Orthorhombic SrV3O7 from first principles

The starting structure is Materials Project mp-510725.

Method
VASP relaxed the atoms and the lattice in PBE+U, with PBE PAW potentials (O, V_pv, Sr_sv), a 520 eV cutoff, Gaussian smearing of 0.05 eV, U = 3.25 eV on V d and 4×2×4 k-points along the computed cell's own vectors. r2SCAN was run once at that geometry, with no U, from the same starting spins. The spins are collinear and spin–orbit coupling is left out, so no moment has an orbital part. An atom's moment is the part within a sphere round it, so the atoms' moments needn't add up to the cell's. In a test, such moments on V to Ni lay typically 0.2 to 0.4 μB from measured ordered moments. In a test, a search of spin orders like the one below ended with antiparallel spins for three in four known antiferromagnets, and with parallel ones for seven in eight ferromagnets.

Computing times, on virtual CPUs of a shared Intel Xeon server
Method | k-points | Work | Runs | Total CPU time
PBE+U (VASP) | 4×2×4 | 1 cell of 22 atoms, relaxed | 4 | 1.7 h
r2SCAN (VASP) | 4×2×4 | 1 cell of 22 atoms, fixed geometry | 1 | 46 min
A total includes any relaxation, mostly from another method's geometry, and further runs for band edges, spin states, other properties or references, whose cells and meshes can differ.

The PBE+U formation energy is against the pure elements, each relaxed by the same method but with no U on V. It includes the fitted corrections of Wang et al. (2021) that the Materials Project uses: −0.687 eV for each O and −1.700 eV for each V. In a test on known compounds, such values lay typically 0.05 eV per atom from measured enthalpies, and over 0.18 in one case of ten. It doesn't show whether the crystal is stable against other compounds.

Structure
The crystal is orthorhombic (Pmmn). Its 22-atom cell in fractional coordinates:
a, b, c = 5.379, 10.596, 5.655 Å; α, β, γ = 90°, 90°, 90°
O 0.5 0 0.6269
O 0 0.5 0.3731
O 0 0.1907 0.5985
O 0.5 0.3093 0.4015
O 0.5 0.6907 0.4015
O 0 0.8093 0.5985
O 0.7365 0.1305 0.0464
O 0.2365 0.3695 0.9536
O 0.7635 0.6305 0.9536
O 0.2635 0.8695 0.0464
O 0.7635 0.3695 0.9536
O 0.2635 0.1305 0.0464
O 0.7365 0.8695 0.0464
O 0.2365 0.6305 0.9536
V 0.5 0 0.9204
V 0.5 0.2696 0.118
V 0.5 0.7304 0.118
V 0 0.5 0.0796
V 0 0.2304 0.882
V 0 0.7696 0.882
Sr 0 0 0.3532
Sr 0.5 0.5 0.6468

Spin moments in μB, in the same order of atoms:
PBE+U: −0.10 −0.10 −0.09 −0.09 −0.09 −0.09 −0.01 −0.01 −0.01 −0.01 −0.01 −0.01 −0.01 −0.01 1.06 1.07 1.07 1.06 1.07 1.07 0.00 0.00
r2SCAN: −0.11 −0.11 −0.10 −0.10 −0.10 −0.10 0.01 0.01 0.01 0.01 0.01 0.01 0.01 0.01 1.04 1.05 1.05 1.04 1.05 1.05 0.00 0.00

Results
Net spin moment of the 22-atom cell: PBE+U gives 6.00 μB, r2SCAN gives 6.00 μB
Formation energy: PBE+U gives −2.710 eV/atom
Volume: PBE+U gives 14.65 Å³ per atom

In PBE+U the state given has parallel spins, and a gap at the computed k-points. Its spins started with sizes of 3 μB on V. The crystal was first relaxed from a start with parallel spins, and two other patterns of signs were then tried at that geometry. The first state is the one given. The nearest other had antiparallel spins that don't cancel, with a net moment of 2.00 μB for this cell, and lay within 1 meV per atom of V of it, above or below. So small a difference leaves the true order open. The relaxation kept the symmetry of the atoms and their starting spins. Any distortions of under 0.02 Å were then averaged out.

Experiment
The measured lattice constant a is 5.2979 Å at 298 K (Prinz et al., 2007), while PBE+U gives 5.379 Å. The measured lattice constant b is 10.529 Å at 298 K (Prinz et al., 2007), while PBE+U gives 10.596 Å. The measured lattice constant c is 5.3139 Å at 298 K (Prinz et al., 2007), while PBE+U gives 5.655 Å.